Relaxed structures: MnZnTe2

One point defect at a time was put into MnZnTe2: Mn vacancy; Mn-on-Zn antisite. The perfect cell has 32 atoms. Its lattice was held, and the atoms relaxed.

MnZnTe2 (P-4m2), spin-polarized, relaxed in PBEsol (GPAW):
{"group": "P-4m2", "cell": {"a": 4.271, "c": 6.184}, "sites": [["Mn", "1a", 0, 0, 0], ["Te", "2g", 0, 0.5, 0.7471], ["Zn", "1c", 0.5, 0.5, 0.5]]}

A neutral Mn vacancy in MnZnTe2 (P-4m2), 32-atom cell, spin-polarized, relaxed in PBEsol (GPAW):
{"group": "I-4m2", "cell": {"a": 8.542, "c": 24.736}, "sites": [["Mn", "2b", 0, 0, 0.5], ["Mn", "2c", 0, 0.5, 0.25], ["Mn", "2d", 0, 0.5, 0.75], ["Mn", "4e", 0, 0, 0.2513], ["Mn", "4f", 0, 0.5, 0.5039], ["Te", "8i", 0, 0.2378, 0.9425], ["Te", "8i", 0, 0.2473, 0.1863], ["Te", "8i", 0, 0.2501, 0.6848], ["Te", "8i", 0, 0.2543, 0.4378], ["Zn", "16j", 0.2425, 0.249, 0.8779]]}

A neutral Mn-on-Zn antisite in MnZnTe2 (P-4m2), 32-atom cell, spin-polarized, relaxed in PBEsol (GPAW):
{"group": "I-4", "cell": {"a": 8.542, "c": 24.736}, "sites": [["Mn", "2b", 0, 0, 0.5], ["Mn", "8g", 0.2485, 0.2494, 0.8747], ["Mn", "8g", 0.2489, 0.7502, 0.8748], ["Te", "8g", 0.0001, 0.7497, 0.6881], ["Te", "8g", 0.0003, 0.7498, 0.9385], ["Te", "8g", 0.0006, 0.2496, 0.1885], ["Te", "8g", 0.0015, 0.7476, 0.4372], ["Zn", "2a", 0, 0, 0], ["Zn", "2c", 0, 0.5, 0.25], ["Zn", "2d", 0, 0.5, 0.75], ["Zn", "4e", 0, 0, 0.2503], ["Zn", "4f", 0, 0.5, 0.0001]]}
